Relaxed structures: WMn2Si

In WMn2Si, one W atom in 8 was replaced by Nb, Mo or Ta. All runs used one cell of 32 atoms, in which the atoms and the lattice relaxed.

WMn2Si (Fm-3m), relaxed in r2SCAN:
{"group": "Fm-3m", "cell": {"a": 5.749}, "sites": [["Mn", "8c", 0.25, 0.25, 0.25], ["Si", "4b", 0, 0, 0.5], ["W", "4a", 0, 0, 0]]}

WMn2Si (Fm-3m), relaxed in HSE06:
{"group": "Fm-3m", "cell": {"a": 5.726}, "sites": [["Mn", "8c", 0.25, 0.25, 0.25], ["Si", "4b", 0, 0, 0.5], ["W", "4a", 0, 0, 0]]}

WMn2Si (Fm-3m), relaxed in HISS:
{"group": "Fm-3m", "cell": {"a": 5.703}, "sites": [["Mn", "8c", 0.25, 0.25, 0.25], ["Si", "4b", 0, 0, 0.5], ["W", "4a", 0, 0, 0]]}

Nb substituting for W in WMn2Si (Fm-3m), 1 in 8, relaxed in r2SCAN:
{"group": "Fm-3m", "cell": {"a": 11.52}, "sites": [["Mn", "32f", 0.1248, 0.1248, 0.3752], ["Mn", "32f", 0.1264, 0.1264, 0.1264], ["Nb", "4a", 0, 0, 0], ["Si", "8c", 0.25, 0.25, 0.25], ["Si", "24e", 0, 0, 0.25], ["W", "4b", 0, 0, 0.5], ["W", "24d", 0, 0.25, 0.25]]}

Nb substituting for W in WMn2Si (Fm-3m), 1 in 8, relaxed in PBEsol:
{"group": "Fm-3m", "cell": {"a": 11.487}, "sites": [["Mn", "32f", 0.1248, 0.1248, 0.3752], ["Mn", "32f", 0.1263, 0.1263, 0.1263], ["Nb", "4a", 0, 0, 0], ["Si", "8c", 0.25, 0.25, 0.25], ["Si", "24e", 0, 0, 0.2499], ["W", "4b", 0, 0, 0.5], ["W", "24d", 0, 0.25, 0.25]]}

Nb substituting for W in WMn2Si (Fm-3m), 1 in 8, relaxed in HSE06:
{"group": "Fm-3m", "cell": {"a": 11.472}, "sites": [["Mn", "32f", 0.1248, 0.1248, 0.3752], ["Mn", "32f", 0.1263, 0.1263, 0.1263], ["Nb", "4a", 0, 0, 0], ["Si", "8c", 0.25, 0.25, 0.25], ["Si", "24e", 0, 0, 0.2498], ["W", "4b", 0, 0, 0.5], ["W", "24d", 0, 0.25, 0.25]]}

Mo substituting for W in WMn2Si (Fm-3m), 1 in 8, relaxed in r2SCAN:
{"group": "Fm-3m", "cell": {"a": 11.496}, "sites": [["Mn", "32f", 0.125, 0.125, 0.375], ["Mn", "32f", 0.125, 0.125, 0.125], ["Mo", "4a", 0, 0, 0], ["Si", "8c", 0.25, 0.25, 0.25], ["Si", "24e", 0, 0, 0.25], ["W", "4b", 0, 0, 0.5], ["W", "24d", 0, 0.25, 0.25]]}

Mo substituting for W in WMn2Si (Fm-3m), 1 in 8, relaxed in PBEsol:
{"group": "Fm-3m", "cell": {"a": 11.466}, "sites": [["Mn", "32f", 0.125, 0.125, 0.125], ["Mn", "32f", 0.125, 0.125, 0.375], ["Mo", "4a", 0, 0, 0], ["Si", "8c", 0.25, 0.25, 0.25], ["Si", "24e", 0, 0, 0.2499], ["W", "4b", 0, 0, 0.5], ["W", "24d", 0, 0.25, 0.25]]}

Mo substituting for W in WMn2Si (Fm-3m), 1 in 8, relaxed in HSE06:
{"group": "Fm-3m", "cell": {"a": 11.449}, "sites": [["Mn", "32f", 0.1249, 0.1249, 0.1249], ["Mn", "32f", 0.125, 0.125, 0.375], ["Mo", "4a", 0, 0, 0], ["Si", "8c", 0.25, 0.25, 0.25], ["Si", "24e", 0, 0, 0.2499], ["W", "4b", 0, 0, 0.5], ["W", "24d", 0, 0.25, 0.25]]}

Ta substituting for W in WMn2Si (Fm-3m), 1 in 8, relaxed in r2SCAN:
{"group": "Fm-3m", "cell": {"a": 11.518}, "sites": [["Mn", "32f", 0.1248, 0.1248, 0.3752], ["Mn", "32f", 0.1263, 0.1263, 0.1263], ["Si", "8c", 0.25, 0.25, 0.25], ["Si", "24e", 0, 0, 0.2498], ["Ta", "4a", 0, 0, 0], ["W", "4b", 0, 0, 0.5], ["W", "24d", 0, 0.25, 0.25]]}

Ta substituting for W in WMn2Si (Fm-3m), 1 in 8, relaxed in PBEsol:
{"group": "Fm-3m", "cell": {"a": 11.487}, "sites": [["Mn", "32f", 0.1248, 0.1248, 0.3752], ["Mn", "32f", 0.1263, 0.1263, 0.1263], ["Si", "8c", 0.25, 0.25, 0.25], ["Si", "24e", 0, 0, 0.2498], ["Ta", "4a", 0, 0, 0], ["W", "4b", 0, 0, 0.5], ["W", "24d", 0, 0.25, 0.25]]}

Ta substituting for W in WMn2Si (Fm-3m), 1 in 8, relaxed in HSE06:
{"group": "Fm-3m", "cell": {"a": 11.472}, "sites": [["Mn", "32f", 0.1248, 0.1248, 0.3752], ["Mn", "32f", 0.1264, 0.1264, 0.1264], ["Si", "8c", 0.25, 0.25, 0.25], ["Si", "24e", 0, 0, 0.2497], ["Ta", "4a", 0, 0, 0], ["W", "4b", 0, 0, 0.5], ["W", "24d", 0, 0.25, 0.25]]}

Ta substituting for W in WMn2Si (Fm-3m), 1 in 8, relaxed in HISS:
{"group": "Fm-3m", "cell": {"a": 11.425}, "sites": [["Mn", "32f", 0.1248, 0.1248, 0.3752], ["Mn", "32f", 0.1264, 0.1264, 0.1264], ["Si", "8c", 0.25, 0.25, 0.25], ["Si", "24e", 0, 0, 0.2497], ["Ta", "4a", 0, 0, 0], ["W", "4b", 0, 0, 0.5], ["W", "24d", 0, 0.25, 0.25]]}
